Trigonal PdAuGaSb from first principles

This crystal was built from PdAuSnSb (P3m1; itself made from PdAuSn2 by substitution) by replacing Sn by Ga.

The geometry is from PBEsol (our DFT code, 420 eV cutoff) under symmetry constraints. Values from the machine-learned potential PET-OMAD-S follow a separate relaxation.

Computing times, on virtual CPUs of a shared Intel Xeon (Granite Rapids) server
Method | k-points | One run
PBEsol (our DFT code) | 10×10×6 | 66 s on 1 CPU
r2SCAN (our DFT code) | 10×10×6 | 96 s on 2 CPUs
PET-OMAD-S | n/a | under 1 s on 1 CPU
One run is the wall time to compute the 4-atom cell from scratch, at fixed geometry with those k-points, plus any analysis of its bands, orbitals and charges, which differs between methods.

PBEsol: This metal's shear constants change too much with the k-mesh or smearing to give. The plasma energy is the unscreened one, from the bands' slopes on the Fermi surface, which was sampled on a fine grid of its own, and not on the k-mesh. It is not the plasmon's energy, which is shifted by transitions between bands. Among metals that have been measured, Drude fits to optical data mostly come within 10% of such values for simple and noble metals. They are up to about 40% lower for transition metals and their compounds, and lower still for strongly correlated ones. The mean over directions is a root mean square. Spin-orbit coupling can matter with Au: in tests on metals with 5d elements, it lowered the plasma energy by 5% typically and 17% at most. The product ρλ of resistivity and mean free path follows from the Fermi surface alone, which was sampled on a fine grid of its own, and not on the k-mesh. It assumes one mean free path λ for all electrons, and gives neither ρ nor λ by itself. The smaller it is, the less resistivity a thin film's or wire's surfaces add. As a guide to real films it is rough: among metals that have been measured, fits to resistivity against thickness match it for some, and are larger for most, at times tenfold. The mean over directions is a harmonic one. Spin-orbit coupling can matter with Au: in tests on W and Pt, it raised ρλ by 10 to 25%.

Trigonal, P3m1 (No. 156), with a = 4.001 Å, c = 5.613 Å
Pd 1a (0, 0, 0.009)
Ga 1b (1/3, 2/3, 0.235)
Sb 1c (2/3, 1/3, 0.767)
Au 1a (0, 0, 0.489)

Formation energy (eV/atom): PBEsol gives −0.305, PET-OMAD-S gives −0.290
Volume per atom (Å³): PBEsol gives 19.46, PET-OMAD-S gives 19.48
Drude plasma energy (mean over directions), in eV: PBEsol gives 6.19
Resistivity times mean free path, ρλ (mean over directions), in 10⁻¹⁶ Ω m²: PBEsol gives 12.4

It has no band gap in PBEsol.

At 0 K, PBEsol finds an imaginary vibration in a supercell of 72 atoms, which may only come from too few k-points, though PBEsol in the program VASP finds no imaginary vibration at the zone centre.